Crystal record: Sn5C3 (Cm)

Sn5C3 was built from Si (P63/mmc) by replacing 62.5% of the Si by Sn in an ordered pattern, then replacing Si by C.

Method
r2SCAN: meta-GGA DFT (VASP), gave the structure
PET-OMat-S: machine-learned potential, relaxed for itself

Computing times, on virtual CPUs of a shared Intel Xeon server
Method | k-points | One run
r2SCAN (VASP) | 10×6×10 | not given
r2SCAN (GPAW) | 10×6×10 | 15 min on 8 CPUs
rSCAN (VASP) | 10×6×10 | not given
PET-OMat-S | n/a | under 1 s on 1 CPU
One run is the wall time to compute the 8-atom cell from scratch, at fixed geometry with those k-points, plus any analysis of its bands, orbitals and charges, which differs between methods.

The formation energy's elemental references include diamond-cubic C. The density of states is a broadened average over interpolated bands, and can be 20% or more from the value at the Fermi level itself.

Structure
The crystal is monoclinic (Cm). Its primitive cell in extended XYZ format, in Å:
8
Lattice="-3.6381 0 0 0 6.8662 0.0938 1.819 -3.5389 -6.578" pbc="T T T"
Sn -1.819 -1.511 -6.127
Sn 0 2.504 -5.675
Sn 0 4.581 -3.147
Sn -1.819 1.073 -2.794
Sn 0 4.535 -0.463
C -1.819 -1.225 -3.904
C 0 2.302 -3.484
C -1.819 1.05 -0.344

Properties
Formation energy (eV/atom): r2SCAN gives 0.914, PET-OMat-S gives 0.892
Volume per atom (Å³): r2SCAN gives 20.39, PET-OMat-S gives 20.89
Bulk modulus (GPa): PET-OMat-S gives 68
Density of states at E_F (states/eV per atom): r2SCAN gives 0.23

It has no band gap in r2SCAN.

Stability
At 0 K, PET-OMat-S finds no imaginary vibration in a supercell of 32 atoms. In r2SCAN it is unstable against its elements.